Crystal record: Gd4Rh7Sb6 (Im-3m)

The starting structure is that of Tb4Rh7Sb6 (Im-3m), with Tb replaced by Gd.

Method
VASP relaxed the atoms and the lattice in PBE+U, with PBE PAW potentials (Rh_pv, Sb, Gd), a 520 eV cutoff, Gaussian smearing of 0.1 eV, U = 6 eV on Gd f and 4×4×4 k-points along the computed cell's own vectors. The spins are collinear and spin–orbit coupling is left out, so no moment has an orbital part. An atom's moment is the part within a sphere round it, so the atoms' moments needn't add up to the cell's. In a test, a search of spin orders like the one below ended with antiparallel spins for three in four known antiferromagnets, and with parallel ones for seven in eight ferromagnets.

Computing times, on virtual CPUs of a shared server
Method | k-points | Work | Runs | Total CPU time
PBE+U (VASP) | 4×4×4 | 1 cell of 17 atoms, relaxed | 5 | 6.5 h
A total includes any relaxation, mostly from another method's geometry, and further runs for band edges, spin states, other properties or references, whose cells and meshes can differ.

The PBE+U formation energy is against the pure elements, each relaxed by the same method, and has no fitted corrections. In a test on known compounds, such values lay typically 0.05 eV per atom from measured enthalpies, and over 0.18 in one case of ten. It doesn't show whether the crystal is stable against other compounds.

Structure
The crystal is cubic (Im-3m). Its 17-atom cell in JSON:
{"lattice_angstrom": [[-4.4179, 4.4179, 4.4179], [4.4179, -4.4179, 4.4179], [4.4179, 4.4179, -4.4179]], "species": ["Rh", "Rh", "Rh", "Rh", "Rh", "Rh", "Rh", "Sb", "Sb", "Sb", "Sb", "Sb", "Sb", "Gd", "Gd", "Gd", "Gd"], "fractional": [[0.0, 0.0, 0.0], [0.75, 0.25, 0.5], [0.75, 0.5, 0.25], [0.5, 0.25, 0.75], [0.25, 0.5, 0.75], [0.25, 0.75, 0.5], [0.5, 0.75, 0.25], [0.6817, 0.6817, 0.0], [0.3183, 0.0, 0.3183], [0.0, 0.3183, 0.3183], [0.3183, 0.3183, 0.0], [0.6817, 0.0, 0.6817], [0.0, 0.6817, 0.6817], [0.0, 0.0, 0.5], [0.0, 0.5, 0.0], [0.5, 0.0, 0.0], [0.5, 0.5, 0.5]]}

Spin moments in μB, in the same order of atoms:
PBE+U: 0.00 0.00 0.00 0.00 0.00 0.00 0.00 0.00 0.00 0.00 0.00 0.00 0.00 6.90 6.90 −6.90 −6.90

Results
Property | Method and value
Net spin moment of the 17-atom cell | PBE+U gives 0.00 μB
Formation energy | PBE+U gives −0.844 eV/atom
Volume | PBE+U gives 20.29 Å³ per atom

In PBE+U the state given has antiparallel spins that cancel, and no gap or one of under 0.1 eV. Its spins started with sizes of 7 μB on Gd. The crystal was first relaxed from a start with parallel spins, and two other patterns of signs were then tried at that geometry. The lower lay 1 meV per atom of Gd below the first state, so it was relaxed in its turn and is the one given. The first had parallel spins, with a net moment of 28.48 μB for this cell. So small a difference leaves the true order open. The relaxation kept the symmetry of the atoms and their starting spins. Any distortions of under 0.02 Å were then averaged out.